Relaxed structures: CaTiSb2

Superlattices of CaTiSb2 and CaHfSb2 were built with (10-10) interfaces. Each has n planes of Ti and then n of Hf, and n was varied. Indices refer to the conventional cell of the ordered crystal (R-3m). Each stands free: its atoms and lattice relaxed, so the two kinds of layer share one in-plane lattice. The two pure crystals are given unstrained, in the same structure.

CaTiSb2 (R-3m), relaxed in r2SCAN (VASP):
{"group": "R-3m", "cell": {"a": 4.098, "c": 21.796}, "sites": [["Ca", "3a", 0, 0, 0], ["Sb", "6c", 0, 0, 0.2377], ["Ti", "3b", 0, 0, 0.5]]}

CaTiSb2 (R-3m), relaxed in PBEsol (VASP):
{"group": "R-3m", "cell": {"a": 4.01, "c": 21.792}, "sites": [["Ca", "3a", 0, 0, 0], ["Sb", "6c", 0, 0, 0.238], ["Ti", "3b", 0, 0, 0.5]]}

Ca2HfTiSb4 (P2/m), 1 + 1 superlattice, relaxed in r2SCAN (VASP):
{"group": "P2/m", "cell": {"a": 7.213, "b": 4.153, "c": 7.661, "beta": 108.19}, "sites": [["Ca", "1a", 0, 0, 0], ["Ca", "1e", 0.5, 0.5, 0], ["Hf", "1g", 0.5, 0, 0.5], ["Sb", "2m", 0.2329, 0, 0.7165], ["Sb", "2n", 0.2538, 0.5, 0.2791], ["Ti", "1f", 0, 0.5, 0.5]]}

Ca2HfTiSb4 (P2/m), 1 + 1 superlattice, relaxed in PBEsol (VASP):
{"group": "P2/m", "cell": {"a": 7.079, "b": 4.073, "c": 7.625, "beta": 107.88}, "sites": [["Ca", "1a", 0, 0, 0], ["Ca", "1e", 0.5, 0.5, 0], ["Hf", "1g", 0.5, 0, 0.5], ["Sb", "2m", 0.2323, 0, 0.7177], ["Sb", "2n", 0.2521, 0.5, 0.2775], ["Ti", "1f", 0, 0.5, 0.5]]}

Ca2HfTiSb4 (P21/m), 2 + 2 superlattice, relaxed in PBEsol (VASP):
{"group": "P2_1/m", "cell": {"a": 8.656, "b": 4.079, "c": 11.891, "beta": 94.92}, "sites": [["Ca", "2e", 0.1269, 0.75, 0.1242], ["Ca", "2e", 0.377, 0.25, 0.3745], ["Hf", "2e", 0.3719, 0.25, 0.8729], ["Sb", "2e", 0.102, 0.75, 0.387], ["Sb", "2e", 0.1367, 0.75, 0.8601], ["Sb", "2e", 0.3471, 0.25, 0.6302], ["Sb", "2e", 0.3922, 0.25, 0.117], ["Ti", "2e", 0.1221, 0.75, 0.6225]]}

CaHfSb2 (R-3m), relaxed in PBEsol (VASP):
{"group": "R-3m", "cell": {"a": 4.138, "c": 21.778}, "sites": [["Ca", "3a", 0, 0, 0], ["Hf", "3b", 0, 0, 0.5], ["Sb", "6c", 0, 0, 0.242]]}
